Computed properties of HfZr2TiSi8 (Cm)

The starting structure is that of TiSi2 (Cmcm), with 1/2 of the Ti replaced by Zr and 1/4 of the Ti replaced by Hf in one ordered arrangement.

Structure relaxed by PBE in the program VASP. Relaxed separately: the machine-learned potential PET-MAD-S 1.6.

Computing times, on virtual CPUs of a shared server
Method | k-points | One run
PBE (VASP) | 7×7×5 | 4.7 min on 2 CPUs
PET-MAD-S 1.6 | n/a | under 1 s on 1 CPU
One run is the wall time to compute the 12-atom cell from scratch, at fixed geometry with those k-points, plus any analysis of its bands, orbitals and charges, which differs between methods.

The density of states is a broadened average over interpolated bands, and can be 20% or more from the value at the Fermi level itself. The k-mesh alone can make changes of about 3% in the density of states, so its trend here is hardly resolved.

Property | Method and value
Formation energy (eV/atom) | PBE gives −0.600, PET-MAD-S 1.6 gives −0.593
Volume per atom (Å³) | PBE gives 16.14, PET-MAD-S 1.6 gives 15.97
Bulk modulus (GPa) | PET-MAD-S 1.6 gives 126
Density of states within 0.4 eV of E_F (states/eV per atom) | PBE gives 0.27

It has no band gap in PBE, and the states at the Fermi level are mainly Zr d, Ti d and Si p.

At 0 K, PET-MAD-S 1.6 finds no imaginary vibration in a supercell of 48 atoms.

The crystal is monoclinic (Cm). Its primitive cell in POSCAR format:
HfZr2TiSi8
1.0
-0.8993 -3.6506 -3.5521
-0.8993 3.6506 -3.5521
7.4674 0 0
Si Ti Zr Hf
8 1 2 1
Direct
0.3454 0.8451 0.8814
0.1523 0.1523 0.0993
0.4989 0.0047 0.5072
0.0053 0.0053 0.5085
0.8451 0.3454 0.8814
0.6475 0.6475 0.1002
0.0047 0.4989 0.5072
0.4989 0.4989 0.5079
0.3228 0.3228 0.79
0.1772 0.679 0.2122
0.679 0.1772 0.2122
0.8228 0.8228 0.7924